Computed properties of Na2LiS3 (Amm2)

The starting structure is that of NaS (P-62m), with 1/3 of the Na replaced by Li in one ordered arrangement.

We optimised the atoms and lattice with plane-wave PBE in VASP, keeping the symmetry. We then ran SCAN (GPAW) on the result. For comparison we relaxed it with the machine-learned potential PET-OMat-S+D3(BJ).

Computing times, on virtual CPUs of a shared server
Method | k-points | One run
PBE (VASP) | 5×4×4 | not given
SCAN (GPAW) | 5×4×4 | 22 min on 2 CPUs
PET-OMat-S+D3(BJ) | n/a | under 1 s on 1 CPU
One run is the wall time to compute the 12-atom cell from scratch, at fixed geometry with those k-points, plus any analysis of its bands, orbitals and charges, which differs between methods.

A machine-learned potential finds that this structure, once disturbed, distorts and gains at least 22 meV per atom. The formation energy's elemental references include the S8 molecule.

data_Na2LiS3
_symmetry_space_group_name_H-M 'Amm2'
_symmetry_Int_Tables_number 38
_cell_length_a 5.245
_cell_length_b 12.94
_cell_length_c 7.468
_cell_angle_alpha 90
_cell_angle_beta 90
_cell_angle_gamma 90
loop_
_atom_site_label
_atom_site_fract_x
_atom_site_fract_y
_atom_site_fract_z
Li1 0.5 0.327 0.3273
Na1 0 0 0.6799
Na2 0 0.1527 0.159
Na3 0.5 0 0.3556
S1 0.2983 0 0.9871
S2 0.2075 0.3275 0.0044

Na has 6 S at 2.76 to 2.95 Å; Li has 6 S at 2.75 to 2.86 Å.

Property | Method and value
Band gap (eV) | PBE gives 0.64, SCAN gives 0.95
Formation energy (eV/atom) | PBE gives −0.823, PET-OMat-S+D3(BJ) gives −0.960
Volume per atom (Å³) | PBE gives 21.12, PET-OMat-S+D3(BJ) gives 19.63
Harmonic-mean electron mass (m_e) | PBE gives 0.351, SCAN gives 0.356
Harmonic-mean hole mass (m_e) | PBE gives 0.93, SCAN gives 0.93

In PBE the gap is indirect; the valence edge is mainly S p; the conduction edge is mainly S p and S s.

At 0 K, PET-OMat-S+D3(BJ) finds it unstable, with imaginary vibration at the zone centre (down to 90i cm⁻¹).